Relaxed structures from a DFT study of interstitial Ti in TeO2 (P41212)

They can include metastable forms and reference structures, such as a clean host or a free molecule. Learned potentials proposed many of the starting structures, and made any amorphous part.

A periodic cell (O32Te16Ti, charge +4), relaxed in r2SCAN:
49
Lattice="-9.6885 0 0 0 -9.6885 0 -4.8443 -4.8443 7.7035" pbc="T T T"
O -8.154 -6.153 0.439
O -7.984 -1.304 0.398
O -3.042 -1.227 0.389
O -3.299 -6.262 0.553
Ti -4.778 -6.956 1.222
O -4.176 -3.515 1.261
O -4.17 -8.718 1.38
O -9.161 -8.632 1.427
O -9.053 -3.668 1.41
Te -7.809 -7.286 1.904
Te -7.468 -2.36 1.873
Te -2.6 -2.324 1.921
O -5.941 -5.671 2.317
O -6.298 -10.4 2.433
Te -2.071 -7.196 2.405
O -11.122 -10.36 2.518
O -11.289 -5.388 2.821
O -3.827 -6.848 3.032
O -3.842 -11.554 3.246
O -8.943 -6.664 3.238
O -8.678 -11.57 3.299
Te -9.754 -9.965 3.745
Te -5.045 -9.905 3.753
Te -4.98 -4.856 3.768
Te -9.858 -4.797 4.034
O -6.535 -8.447 4.247
O -11.472 -8.093 4.192
O -6.566 -3.722 4.239
O -11.256 -3.444 4.528
O -5.577 -10.966 5.236
O -5.362 -6 5.202
O -10.403 -10.685 5.358
O -10.421 -5.911 5.433
Te -7.063 -12.287 5.734
Te -7.035 -7.327 5.66
Te -12.154 -7.209 5.803
Te -11.944 -12.092 5.951
O -8.329 -8.888 6.166
O -8.467 -4.25 6.2
O -13.144 -8.948 6.266
O -13.069 -4.101 6.4
O -5.926 -12.869 7.089
O -10.852 -7.785 7.076
O -5.903 -7.838 7.083
O -10.722 -12.525 7.389
Te -9.625 -9.269 7.438
Te -14.413 -4.786 7.531
Te -14.432 -9.46 7.587
Te -9.471 -5.019 7.591

A periodic cell (O32Te16Ti, charge +2), relaxed in r2SCAN:
49
Lattice="-9.6885 0 0 0 -9.6885 0 -4.8443 -4.8443 7.7035" pbc="T T T"
Te -9.515 -4.693 0.041
Te -4.578 -9.644 0.18
Te -1.119 -9.211 0.415
O -7.703 -1.386 0.447
O -3.071 -6.07 0.568
O -7.955 -5.94 0.565
O -3.156 -1.224 0.727
O -9.01 -8.567 1.17
O -4.136 -3.642 1.433
O -8.973 -3.54 1.457
O -4.283 -8.408 1.581
Te -7.309 -6.918 2.036
Te -2.545 -2.513 2.041
Te -7.322 -2.45 2.011
Te -2.626 -7.049 2.117
O -6.03 -10.387 2.376
O -10.895 -10.512 2.506
O -10.938 -5.482 2.469
O -6.214 -5.415 2.52
O -8.427 -11.406 3.334
O -8.597 -6.621 3.377
O -3.606 -11.587 3.478
O -3.816 -6.456 3.487
Te -5.033 -9.69 3.808
Te -9.788 -9.879 3.892
Te -9.794 -4.995 3.892
Te -5.021 -4.858 3.994
O -6.528 -8.368 4.24
O -11.364 -3.554 4.18
O -6.717 -3.547 4.34
O -11.396 -8.594 4.363
O -5.691 -10.753 5.21
O -10.338 -11.011 5.309
O -10.4 -6.038 5.325
O -5.676 -5.974 5.344
Te -12.116 -12.157 5.509
Te -7.174 -12.023 5.712
Te -11.928 -7.511 5.807
Te -7.101 -7.39 5.795
O -3.671 -4.172 5.81
O -8.331 -9.128 6.27
O -13.236 -9.047 6.305
O -8.133 -13.811 6.684
O -5.776 -12.518 6.886
O -11.346 -13.109 7.151
O -10.734 -8.042 7.162
O -5.968 -7.94 7.17
Ti -12.878 -14.236 7.539
Te -9.481 -9.609 7.683

A periodic cell (O32Te16Ti), relaxed in r2SCAN:
49
Lattice="-9.6885 0 0 0 -9.6885 0 -4.8443 -4.8443 7.7035" pbc="T T T"
Te -4.714 -9.588 0.021
Te -9.48 -4.758 0.049
Ti -8.129 -9.355 0.111
Te -1.139 -9.254 0.278
O -2.951 -6.174 0.449
O -7.791 -1.408 0.428
O -8.058 -6.143 0.598
O -3.422 -1.341 0.708
O -4.258 -8.424 1.443
O -4.01 -3.808 1.48
O -8.924 -3.653 1.485
O -8.182 -8.619 1.746
Te -2.599 -7.182 2.008
Te -7.305 -2.464 2.049
Te -2.573 -2.417 2.013
Te -7.146 -6.938 2.079
O -6.043 -10.424 2.436
O -10.847 -5.622 2.434
O -6.233 -5.104 2.405
O -11.007 -10.384 2.481
O -8.554 -11.376 3.214
O -3.926 -6.392 3.301
O -3.652 -11.587 3.473
O -8.397 -6.556 3.466
Te -9.802 -9.838 3.847
Te -5 -9.729 3.817
Te -4.984 -4.814 3.837
Te -9.756 -5.035 3.858
O -6.85 -3.381 4.13
O -11.36 -3.605 4.197
O -6.454 -8.343 4.291
O -11.411 -8.576 4.396
O -5.688 -10.719 5.237
O -5.707 -5.862 5.233
O -10.274 -10.974 5.262
O -10.368 -6.097 5.29
Te -12.104 -12.27 5.588
Te -7.291 -11.996 5.621
Te -7.009 -7.315 5.814
Te -11.904 -7.508 5.852
O -13.251 -4.134 5.966
O -8.266 -9.075 6.31
O -8.5 -4.002 6.349
O -13.139 -9.109 6.365
O -5.852 -12.694 6.589
O -5.825 -7.91 7.135
O -11.243 -13.088 7.216
O -10.693 -8.055 7.191
Te -9.418 -9.64 7.665

A periodic cell (O32Te16Ti, charge -1, atomic moments summing to 0.7 μB), relaxed in r2SCAN:
49
Lattice="-9.6885 0 0 0 -9.6885 0 -4.8443 -4.8443 7.7035" pbc="T T T"
Te -4.722 -9.614 0.01
Te -9.511 -4.783 0.044
Ti -8.134 -9.349 0.104
Te -1.144 -9.242 0.258
O -7.765 -1.401 0.44
O -2.966 -6.189 0.457
O -8.074 -6.174 0.596
O -3.431 -1.367 0.719
O -4.253 -8.45 1.434
O -4.015 -3.828 1.495
O -8.964 -3.693 1.486
O -8.188 -8.637 1.767
Te -2.597 -7.198 2.017
Te -7.279 -2.471 2.045
Te -2.539 -2.421 2.019
Te -7.152 -6.96 2.079
O -6.011 -10.444 2.428
O -6.228 -5.122 2.409
O -10.984 -10.396 2.467
O -10.863 -5.654 2.451
O -8.528 -11.364 3.217
O -3.922 -6.393 3.32
O -3.615 -11.584 3.481
O -8.395 -6.552 3.464
Te -9.771 -9.826 3.839
Te -4.99 -9.696 3.811
Te -4.976 -4.811 3.834
Te -9.752 -5.031 3.852
O -6.842 -3.361 4.113
O -11.35 -3.6 4.195
O -6.448 -8.303 4.304
O -11.399 -8.56 4.407
O -10.285 -10.97 5.244
O -5.726 -10.692 5.212
O -5.712 -5.835 5.24
O -10.363 -6.091 5.286
Te -12.108 -12.263 5.583
Te -7.305 -11.973 5.6
Te -7.027 -7.285 5.833
Te -11.916 -7.5 5.864
O -13.243 -4.144 5.948
O -8.263 -9.056 6.335
O -8.519 -4.02 6.33
O -13.15 -9.099 6.371
O -5.857 -12.673 6.574
O -5.836 -7.887 7.141
O -11.247 -13.091 7.218
O -10.696 -8.046 7.202
Te -9.427 -9.64 7.674

A periodic cell (O32Te16Ti, charge +1, atomic moments summing to 0.7 μB), relaxed in r2SCAN:
49
Lattice="-9.6885 0 0 0 -9.6885 0 -4.8443 -4.8443 7.7035" pbc="T T T"
Ti -8.06 -9.397 0.016
Te -9.477 -4.724 0.03
Te -4.646 -9.621 0.066
Te -1.115 -9.284 0.308
O -7.753 -1.443 0.433
O -3.026 -6.121 0.508
O -7.965 -6.018 0.562
O -3.228 -1.297 0.634
O -4.095 -3.718 1.44
O -8.441 -8.521 1.545
O -4.249 -8.446 1.495
O -8.952 -3.608 1.476
Te -7.214 -6.942 2.042
Te -7.311 -2.473 2.033
Te -2.576 -2.466 2.012
Te -2.633 -7.105 2.063
O -6.068 -10.4 2.391
O -10.95 -10.46 2.486
O -10.908 -5.569 2.46
O -6.214 -5.206 2.466
O -8.486 -11.412 3.286
O -3.68 -11.564 3.419
O -8.467 -6.568 3.421
O -3.872 -6.438 3.366
Te -5.01 -9.735 3.784
Te -9.79 -9.868 3.86
Te -9.767 -5.017 3.864
Te -5.023 -4.818 3.912
O -11.365 -3.567 4.184
O -6.755 -3.454 4.237
O -6.496 -8.374 4.258
O -11.399 -8.569 4.353
O -5.678 -10.742 5.218
O -10.287 -10.983 5.293
O -10.375 -6.064 5.3
O -5.706 -5.905 5.284
Te -12.084 -12.237 5.584
Te -7.221 -12.003 5.667
Te -11.912 -7.505 5.812
Te -7.062 -7.383 5.789
O -13.272 -4.133 5.931
O -13.166 -9.076 6.324
O -8.282 -9.117 6.294
O -8.381 -4.057 6.437
O -5.794 -12.628 6.742
O -10.697 -8.041 7.15
O -5.873 -7.923 7.131
O -11.244 -13.112 7.188
Te -9.466 -9.628 7.661

A periodic cell (O32Te16Ti, charge +3, atomic moments summing to 0.7 μB), relaxed in r2SCAN:
49
Lattice="-9.6885 0 0 0 -9.6885 0 -4.8443 -4.8443 7.7035" pbc="T T T"
Te -9.523 -4.691 0.036
Te -4.551 -9.646 0.19
Te -1.083 -9.298 0.324
O -7.735 -1.391 0.394
O -3.078 -6.019 0.579
O -7.957 -5.927 0.597
O -3.19 -1.277 0.689
O -9.05 -8.69 1.085
O -8.986 -3.521 1.447
O -4.184 -3.646 1.465
O -4.23 -8.419 1.59
Te -2.6 -2.553 2.02
Te -7.354 -2.436 1.97
Te -2.594 -7.029 2.084
Te -7.301 -6.882 2.073
O -6.064 -10.335 2.348
O -10.882 -10.448 2.414
O -10.954 -5.493 2.506
O -6.171 -5.415 2.547
O -8.432 -11.412 3.341
O -8.605 -6.599 3.396
O -3.599 -11.555 3.457
O -3.755 -6.528 3.474
Te -9.788 -9.833 3.812
Te -5.075 -9.677 3.798
Te -9.824 -4.978 3.937
Te -4.992 -4.898 4.043
O -11.439 -3.584 4.218
O -11.391 -8.576 4.328
O -6.589 -8.417 4.257
O -6.635 -3.595 4.409
O -10.368 -10.984 5.229
O -5.674 -10.796 5.206
O -5.641 -6.053 5.344
O -10.409 -6.013 5.371
Te -12.084 -12.051 5.484
Te -7.167 -12.026 5.695
Te -11.947 -7.523 5.799
Te -7.14 -7.425 5.812
O -13.407 -4.204 5.984
O -13.236 -9.071 6.296
O -8.34 -9.122 6.286
O -8.111 -13.841 6.685
O -5.845 -12.455 7.024
O -11.256 -12.951 7.095
O -10.754 -8.058 7.162
O -5.982 -7.954 7.18
Ti -12.652 -14.162 7.551
Te -9.507 -9.613 7.686

A periodic cell (O32Te16Ti, charge -2), relaxed in r2SCAN:
49
Lattice="-9.6885 0 0 0 -9.6885 0 -4.8443 -4.8443 7.7035" pbc="T T T"
Te -4.875 -9.45 0.014
O -7.545 -5.753 0.198
Te -4.4 -4.374 0.167
O -8.054 -1.123 0.59
O -2.702 -5.695 0.703
O -3.321 -0.903 0.666
O -9.263 -8.209 0.854
Ti -6.229 -6.632 0.926
O -4.437 -7.956 1.129
O -8.959 -3.635 1.391
Te -7.453 -2.329 1.917
Te -2.454 -2.11 1.885
Te -2.352 -6.999 2.011
O -4.52 -3.704 2.02
O -10.748 -10.596 2.06
Te -7.825 -8.244 2.25
O -5.82 -10.571 2.449
O -10.515 -5.942 2.647
O -5.987 -5.769 2.56
O -3.485 -6.407 3.395
O -8.416 -11.432 3.453
O -3.336 -11.188 3.481
Te -4.881 -9.784 3.849
Te -4.896 -4.864 3.764
Te -9.759 -9.766 4.052
Te -9.627 -5.033 4.132
O -6.413 -8.388 4.226
O -6.683 -3.652 4.186
O -11.516 -3.644 4.178
O -8.25 -6.339 4.315
O -11.325 -8.317 4.419
O -5.533 -10.93 5.221
O -10.571 -11.011 5.261
O -5.616 -6.069 5.267
Te -12.152 -12.218 5.532
O -8.63 -9.261 5.489
O -10.575 -5.87 5.539
Te -7.203 -12.215 5.596
Te -7.082 -7.316 5.664
Te -12.027 -7.334 5.863
O -13.302 -9.02 6.093
O -13.296 -4.366 6.117
O -8.663 -4.111 6.191
O -6.175 -13.019 6.917
O -11.055 -12.751 7.046
O -5.911 -8.223 7.115
O -10.947 -7.92 7.301
Te -4.841 -4.84 7.45
Te -14.3 -9.595 7.616

A periodic cell (O32Te16Ti, charge +4), relaxed in HSE06:
49
Lattice="-9.6885 0 0 0 -9.6885 0 -4.8443 -4.8443 7.7035" pbc="T T T"
O -8.183 -6.147 0.447
O -8.005 -1.29 0.417
O -3.038 -1.225 0.402
O -3.334 -6.276 0.579
Ti -4.769 -6.962 1.23
O -4.168 -3.509 1.251
O -4.175 -8.708 1.385
O -9.166 -8.623 1.422
O -9.049 -3.656 1.395
Te -7.832 -7.275 1.896
Te -7.481 -2.347 1.868
Te -2.606 -2.319 1.925
O -5.915 -5.679 2.294
O -6.298 -10.417 2.432
Te -2.087 -7.2 2.424
O -11.111 -10.384 2.521
O -11.281 -5.397 2.819
O -3.836 -6.861 3.032
O -3.837 -11.544 3.241
O -8.933 -6.656 3.239
O -8.667 -11.565 3.304
Te -9.757 -9.989 3.745
Te -5.062 -9.922 3.749
Te -4.993 -4.872 3.757
Te -9.874 -4.818 4.039
O -11.471 -8.081 4.203
O -6.554 -3.731 4.228
O -6.534 -8.458 4.251
O -11.246 -3.447 4.548
O -5.591 -10.977 5.221
O -5.378 -6.007 5.181
O -10.404 -10.689 5.351
O -10.43 -5.918 5.431
Te -7.05 -12.305 5.718
Te -7.024 -7.341 5.65
Te -12.138 -7.209 5.804
Te -11.921 -12.094 5.965
O -8.331 -8.88 6.173
O -8.456 -4.239 6.211
O -13.142 -8.923 6.264
O -13.07 -4.085 6.402
O -5.931 -12.882 7.074
O -10.85 -7.788 7.071
O -5.903 -7.84 7.071
O -10.719 -12.505 7.411
Te -9.622 -9.249 7.439
Te -14.4 -4.768 7.528
Te -14.421 -9.435 7.576
Te -9.441 -5.004 7.603

A periodic cell (O32Te16Ti, charge +3, net moment 1 μB), relaxed in HSE06:
49
Lattice="-9.6885 0 0 0 -9.6885 0 -4.8443 -4.8443 7.7035" pbc="T T T"
Te -9.514 -4.672 0.033
Te -4.533 -9.633 0.188
Te -1.082 -9.276 0.347
O -7.717 -1.375 0.4
O -3.107 -6.023 0.589
O -7.972 -5.924 0.611
O -3.178 -1.264 0.675
O -9.038 -8.698 1.067
O -8.975 -3.516 1.434
O -4.168 -3.638 1.459
O -4.2 -8.428 1.583
Te -2.612 -2.522 2.025
Te -7.361 -2.417 1.964
Te -2.611 -7.013 2.088
Te -7.318 -6.87 2.075
O -10.873 -10.434 2.417
O -6.058 -10.351 2.354
O -10.97 -5.494 2.502
O -6.161 -5.427 2.541
O -8.432 -11.406 3.331
O -3.6 -11.527 3.448
O -8.607 -6.578 3.391
O -3.756 -6.525 3.473
Te -9.792 -9.846 3.826
Te -5.082 -9.697 3.802
Te -9.85 -4.986 3.926
Te -5.016 -4.915 4.034
O -11.456 -3.591 4.228
O -11.371 -8.571 4.332
O -6.577 -8.42 4.264
O -6.63 -3.605 4.404
O -10.382 -10.993 5.229
O -5.686 -10.806 5.196
O -5.658 -6.059 5.331
O -10.421 -6.012 5.358
Te -12.062 -12.073 5.506
Te -7.153 -12.048 5.692
Te -11.936 -7.537 5.796
Te -7.13 -7.44 5.807
O -13.4 -4.226 6.031
O -13.23 -9.064 6.3
O -8.349 -9.119 6.287
O -8.117 -13.825 6.679
O -5.854 -12.467 7.024
O -11.256 -12.966 7.107
O -10.751 -8.063 7.15
O -5.987 -7.968 7.173
Ti -12.647 -14.169 7.548
Te -9.496 -9.594 7.692

A periodic cell (O32Te16Ti, charge +2), relaxed in HSE06:
49
Lattice="-9.6885 0 0 0 -9.6885 0 -4.8443 -4.8443 7.7035" pbc="T T T"
Te -9.506 -4.675 0.036
Te -4.545 -9.639 0.186
Te -1.086 -9.205 0.408
O -7.715 -1.369 0.439
O -3.077 -6.065 0.584
O -7.973 -5.934 0.578
O -3.155 -1.235 0.704
O -9.001 -8.573 1.143
O -4.131 -3.645 1.436
O -8.958 -3.532 1.445
O -4.243 -8.416 1.577
Te -7.323 -6.899 2.037
Te -2.567 -2.499 2.044
Te -7.339 -2.428 2.001
Te -2.629 -7.026 2.123
O -6.042 -10.379 2.374
O -10.894 -10.521 2.513
O -10.943 -5.487 2.483
O -6.211 -5.417 2.516
O -8.424 -11.399 3.331
O -8.597 -6.608 3.372
O -3.625 -11.572 3.454
O -3.81 -6.443 3.474
Te -5.054 -9.706 3.805
Te -9.808 -9.898 3.901
Te -9.812 -5.005 3.901
Te -5.04 -4.874 3.988
O -6.522 -8.377 4.25
O -11.361 -3.558 4.203
O -6.707 -3.56 4.348
O -11.386 -8.601 4.373
O -5.705 -10.765 5.195
O -10.342 -11.019 5.316
O -10.407 -6.044 5.321
O -5.68 -5.988 5.324
Te -12.108 -12.178 5.53
Te -7.165 -12.045 5.706
Te -11.917 -7.53 5.81
Te -7.086 -7.404 5.793
O -13.355 -4.162 5.837
O -8.324 -9.108 6.29
O -13.229 -9.044 6.31
O -8.147 -13.804 6.668
O -5.779 -12.499 6.894
O -11.375 -13.096 7.158
O -10.739 -8.057 7.165
O -5.952 -7.947 7.154
Ti -12.876 -14.233 7.531
Te -9.465 -9.6 7.688

A periodic cell (O32Te16Ti, charge +1, net moment 1 μB), relaxed in HSE06:
49
Lattice="-9.6885 0 0 0 -9.6885 0 -4.8443 -4.8443 7.7035" pbc="T T T"
Ti -8.047 -9.367 0.02
Te -9.461 -4.698 0.021
Te -4.587 -9.64 0.08
Te -1.089 -9.311 0.315
O -7.762 -1.409 0.443
O -3.055 -6.098 0.516
O -7.948 -5.973 0.557
O -3.244 -1.336 0.593
O -4.107 -3.721 1.437
O -8.938 -3.58 1.45
O -8.427 -8.469 1.5
O -4.193 -8.47 1.488
Te -7.224 -6.915 2.022
Te -2.622 -2.474 2.011
Te -7.33 -2.443 2.008
Te -2.626 -7.073 2.054
O -6.084 -10.381 2.375
O -10.943 -10.51 2.497
O -10.92 -5.554 2.469
O -6.197 -5.194 2.463
O -8.463 -11.426 3.308
O -3.846 -6.446 3.343
O -3.726 -11.55 3.372
O -8.467 -6.535 3.389
Te -5.033 -9.755 3.777
Te -9.806 -9.897 3.863
Te -9.785 -5.019 3.871
Te -5.039 -4.829 3.912
O -11.38 -3.582 4.22
O -6.513 -8.421 4.275
O -6.699 -3.514 4.303
O -11.392 -8.582 4.353
O -5.662 -10.788 5.197
O -5.676 -5.969 5.245
O -10.269 -10.984 5.304
O -10.365 -6.088 5.281
Te -12.084 -12.25 5.614
Te -7.192 -12.04 5.683
Te -11.903 -7.518 5.797
Te -7.053 -7.401 5.777
O -13.307 -4.078 5.98
O -8.299 -9.087 6.304
O -13.181 -9.048 6.307
O -8.373 -4.066 6.43
O -5.818 -12.562 6.862
O -5.889 -7.937 7.13
O -11.271 -13.079 7.191
O -10.724 -8.05 7.154
Te -9.47 -9.621 7.653

A periodic cell (O32Te16Ti), relaxed in HSE06:
49
Lattice="-9.6885 0 0 0 -9.6885 0 -4.8443 -4.8443 7.7035" pbc="T T T"
Te -4.688 -9.583 0.029
Te -9.466 -4.745 0.044
Ti -8.13 -9.351 0.118
Te -1.132 -9.24 0.288
O -7.803 -1.385 0.433
O -2.965 -6.175 0.47
O -8.065 -6.137 0.597
O -3.418 -1.339 0.691
O -4.247 -8.429 1.445
O -4.003 -3.799 1.479
O -8.916 -3.655 1.477
O -8.176 -8.612 1.712
Te -2.615 -7.168 2.021
Te -7.329 -2.445 2.037
Te -2.591 -2.395 2.015
Te -7.162 -6.927 2.069
O -6.048 -10.429 2.435
O -10.849 -5.643 2.446
O -6.232 -5.101 2.404
O -11.015 -10.39 2.489
O -8.557 -11.364 3.205
O -3.918 -6.364 3.283
O -3.667 -11.578 3.458
O -8.396 -6.553 3.451
Te -9.821 -9.85 3.848
Te -5.017 -9.749 3.816
Te -5.006 -4.817 3.828
Te -9.769 -5.058 3.86
O -6.854 -3.38 4.131
O -11.354 -3.615 4.216
O -6.442 -8.352 4.291
O -11.404 -8.577 4.404
O -5.699 -10.729 5.23
O -5.713 -5.875 5.204
O -10.272 -10.973 5.264
O -10.367 -6.107 5.287
Te -12.089 -12.299 5.606
Te -7.284 -12.017 5.617
Te -6.985 -7.325 5.803
Te -11.887 -7.522 5.857
O -13.251 -4.129 6.002
O -8.257 -9.061 6.326
O -13.126 -9.101 6.374
O -8.493 -4.007 6.362
O -5.859 -12.689 6.593
O -5.811 -7.918 7.116
O -11.25 -13.092 7.22
O -10.69 -8.065 7.194
Te -9.402 -9.625 7.669

A periodic cell (O32Te16Ti, charge -1, net moment 1 μB), relaxed in HSE06:
49
Lattice="-9.6885 0 0 0 -9.6885 0 -4.8443 -4.8443 7.7035" pbc="T T T"
Te -4.741 -9.553 0.01
Te -9.46 -4.757 0.028
Ti -8.26 -9.27 0.098
Te -1.21 -9.293 0.372
O -7.724 -1.434 0.386
O -2.984 -6.189 0.487
O -8.077 -6.154 0.596
O -3.494 -1.374 0.673
O -4.285 -8.438 1.459
O -4.034 -3.84 1.47
O -8.922 -3.67 1.461
O -8.199 -8.557 1.77
Te -7.342 -2.393 1.949
Te -2.653 -2.429 1.983
Te -2.657 -7.166 2.055
Te -7.167 -6.959 2.071
O -6.073 -10.402 2.428
O -6.251 -5.078 2.39
O -10.834 -5.668 2.455
O -11.079 -10.455 2.551
O -8.558 -11.379 3.194
O -3.942 -6.341 3.274
O -3.744 -11.615 3.41
O -8.357 -6.534 3.487
Te -9.804 -9.856 3.814
Te -5.008 -9.778 3.802
Te -5.056 -4.765 3.815
Te -9.742 -5.052 3.85
O -11.287 -3.558 4.167
O -6.815 -3.469 4.243
O -6.429 -8.379 4.308
O -11.385 -8.55 4.409
O -5.655 -10.774 5.223
O -5.681 -5.896 5.195
O -10.204 -10.92 5.28
O -10.357 -6.074 5.291
Te -12.038 -12.296 5.592
Te -7.25 -12.048 5.667
Te -6.952 -7.306 5.797
Te -11.887 -7.508 5.867
O -13.208 -4.097 5.916
O -13.102 -9.105 6.375
O -8.227 -9.072 6.354
O -8.494 -4.001 6.361
O -5.865 -12.64 6.753
O -5.77 -7.909 7.097
O -11.14 -13.004 7.166
O -10.671 -8.079 7.173
Te -9.416 -9.658 7.639

A periodic cell (O32Te16Ti, charge -2), relaxed in HSE06:
49
Lattice="-9.6885 0 0 0 -9.6885 0 -4.8443 -4.8443 7.7035" pbc="T T T"
Te -4.869 -9.42 0.016
O -7.531 -5.746 0.245
Te -4.402 -4.383 0.177
O -8.065 -1.128 0.581
O -2.707 -5.689 0.724
O -3.35 -0.892 0.656
O -9.283 -8.224 0.877
Ti -6.24 -6.626 0.92
O -4.449 -7.952 1.141
O -8.948 -3.629 1.389
Te -7.472 -2.308 1.919
Te -2.479 -2.091 1.867
O -10.753 -10.636 2.02
Te -2.352 -6.975 2.024
O -4.542 -3.747 2.02
Te -7.834 -8.259 2.251
O -5.82 -10.572 2.451
O -5.982 -5.814 2.559
O -10.518 -5.948 2.662
O -8.421 -11.425 3.445
O -3.481 -6.395 3.401
O -3.348 -11.177 3.455
Te -4.909 -4.888 3.744
Te -4.891 -9.805 3.846
Te -9.76 -9.769 4.06
Te -9.624 -5.055 4.14
O -6.41 -8.406 4.229
O -6.678 -3.654 4.176
O -11.513 -3.634 4.183
O -8.243 -6.327 4.323
O -11.304 -8.313 4.437
O -10.603 -11.001 5.238
O -5.53 -10.937 5.214
O -5.626 -6.079 5.261
Te -12.146 -12.224 5.526
O -8.64 -9.281 5.474
O -10.571 -5.869 5.538
Te -7.183 -12.229 5.586
Te -7.06 -7.325 5.644
Te -11.994 -7.347 5.879
O -13.273 -9.004 6.125
O -13.293 -4.348 6.123
O -8.669 -4.08 6.202
O -6.164 -13.019 6.903
O -11.056 -12.715 7.046
O -5.904 -8.222 7.103
O -10.918 -7.925 7.303
Te -4.825 -4.826 7.448
Te -14.293 -9.562 7.617

A periodic cell (O32Te16Ti, charge +4), relaxed in DD-RSH-CAM:
49
Lattice="-9.6885 0 0 0 -9.6885 0 -4.8443 -4.8443 7.7035" pbc="T T T"
O -3.032 -1.204 0.445
O -8.195 -6.118 0.474
O -7.999 -1.244 0.465
O -3.345 -6.269 0.627
Ti -4.786 -6.958 1.236
O -4.161 -3.477 1.224
O -4.196 -8.707 1.367
O -9.181 -8.595 1.397
O -9.037 -3.614 1.352
Te -7.874 -7.258 1.887
Te -7.491 -2.326 1.869
Te -2.624 -2.306 1.934
O -5.909 -5.682 2.292
Te -2.119 -7.187 2.428
O -6.314 -10.435 2.46
O -11.122 -10.415 2.555
O -11.312 -5.412 2.855
O -3.85 -6.876 3.022
O -3.859 -11.526 3.21
O -8.966 -6.639 3.21
O -8.677 -11.555 3.276
Te -9.761 -10.026 3.741
Te -5.087 -9.947 3.754
Te -5.021 -4.894 3.754
Te -9.905 -4.843 4.03
O -11.491 -8.05 4.197
O -6.551 -3.765 4.247
O -6.528 -8.5 4.282
O -11.226 -3.474 4.59
O -5.408 -6.041 5.138
O -5.61 -11.025 5.182
O -10.399 -10.718 5.327
O -10.427 -5.935 5.41
Te -7.008 -7.363 5.643
Te -7.035 -12.335 5.715
Te -12.105 -7.207 5.797
Te -11.889 -12.103 5.967
O -8.314 -8.866 6.202
O -8.433 -4.244 6.245
O -13.115 -8.885 6.289
O -13.034 -4.062 6.448
O -5.901 -12.913 7.028
O -10.821 -7.797 7.025
O -5.881 -7.844 7.038
O -10.711 -12.475 7.403
Te -9.604 -9.225 7.439
Te -14.364 -4.75 7.53
Te -14.401 -9.407 7.564
Te -9.406 -5.003 7.613

A periodic cell (O32Te16Ti, charge +3, net moment 1 μB), relaxed in DD-RSH-CAM:
49
Lattice="-9.6885 0 0 0 -9.6885 0 -4.8443 -4.8443 7.7035" pbc="T T T"
Te -9.488 -4.647 0.03
Te -4.5 -9.614 0.193
Te -1.052 -9.244 0.351
O -7.696 -1.363 0.421
O -3.127 -6.005 0.622
O -7.973 -5.893 0.643
O -3.185 -1.239 0.695
O -9.029 -8.688 1.047
O -4.158 -3.611 1.424
O -8.958 -3.489 1.398
O -4.191 -8.42 1.565
Te -2.642 -2.491 2.021
Te -7.378 -2.398 1.963
Te -2.631 -7.003 2.088
Te -7.336 -6.837 2.082
O -10.886 -10.433 2.429
O -6.079 -10.353 2.371
O -10.999 -5.515 2.532
O -6.174 -5.429 2.574
O -8.452 -11.398 3.302
O -3.629 -11.511 3.413
O -8.617 -6.545 3.372
O -3.786 -6.508 3.438
Te -9.819 -9.877 3.827
Te -5.108 -9.723 3.802
Te -9.883 -4.998 3.928
Te -5.035 -4.934 4.037
O -11.462 -3.61 4.248
O -6.57 -8.449 4.293
O -11.355 -8.604 4.366
O -6.622 -3.631 4.435
O -10.4 -11.029 5.202
O -5.703 -10.841 5.163
O -5.673 -6.083 5.299
O -10.443 -6.036 5.327
Te -12.05 -12.097 5.507
Te -7.142 -12.073 5.689
Te -11.915 -7.56 5.796
Te -7.104 -7.464 5.808
O -13.379 -4.25 6.058
O -13.196 -9.064 6.327
O -8.317 -9.106 6.328
O -8.107 -13.803 6.701
O -5.854 -12.471 7.007
O -11.262 -12.946 7.085
O -10.723 -8.065 7.121
O -5.943 -7.983 7.135
Ti -12.625 -14.166 7.56
Te -9.479 -9.575 7.692

A periodic cell (O32Te16Ti, charge +2), relaxed in DD-RSH-CAM:
49
Lattice="-9.6885 0 0 0 -9.6885 0 -4.8443 -4.8443 7.7035" pbc="T T T"
Te -9.483 -4.647 0.034
Te -4.5 -9.626 0.196
Te -1.045 -9.174 0.409
O -7.694 -1.358 0.449
O -3.091 -6.045 0.619
O -7.979 -5.901 0.612
O -3.153 -1.217 0.715
O -8.975 -8.548 1.107
O -4.123 -3.62 1.408
O -8.943 -3.501 1.408
O -4.218 -8.417 1.565
Te -7.34 -6.867 2.042
Te -2.6 -2.468 2.043
Te -7.359 -2.404 1.99
Te -2.649 -7.005 2.134
O -6.069 -10.376 2.383
O -10.913 -10.538 2.537
O -10.976 -5.496 2.513
O -6.236 -5.408 2.546
O -8.443 -11.4 3.304
O -8.615 -6.576 3.345
O -3.656 -11.556 3.418
O -3.851 -6.412 3.431
Te -5.087 -9.736 3.8
Te -9.832 -9.937 3.906
Te -9.85 -5.016 3.909
Te -5.07 -4.883 3.986
O -11.372 -3.581 4.225
O -6.519 -8.41 4.281
O -11.365 -8.643 4.41
O -6.71 -3.588 4.379
O -5.722 -10.806 5.161
O -10.353 -11.061 5.297
O -10.432 -6.072 5.292
O -5.697 -6.012 5.287
Te -12.097 -12.206 5.542
Te -7.156 -12.072 5.702
Te -11.895 -7.563 5.814
Te -7.062 -7.427 5.793
O -13.34 -4.158 5.861
O -13.193 -9.051 6.338
O -8.285 -9.097 6.335
O -8.13 -13.788 6.687
O -5.787 -12.505 6.889
O -11.374 -13.07 7.147
O -10.709 -8.065 7.139
O -5.9 -7.957 7.11
Ti -12.843 -14.225 7.527
Te -9.441 -9.584 7.692
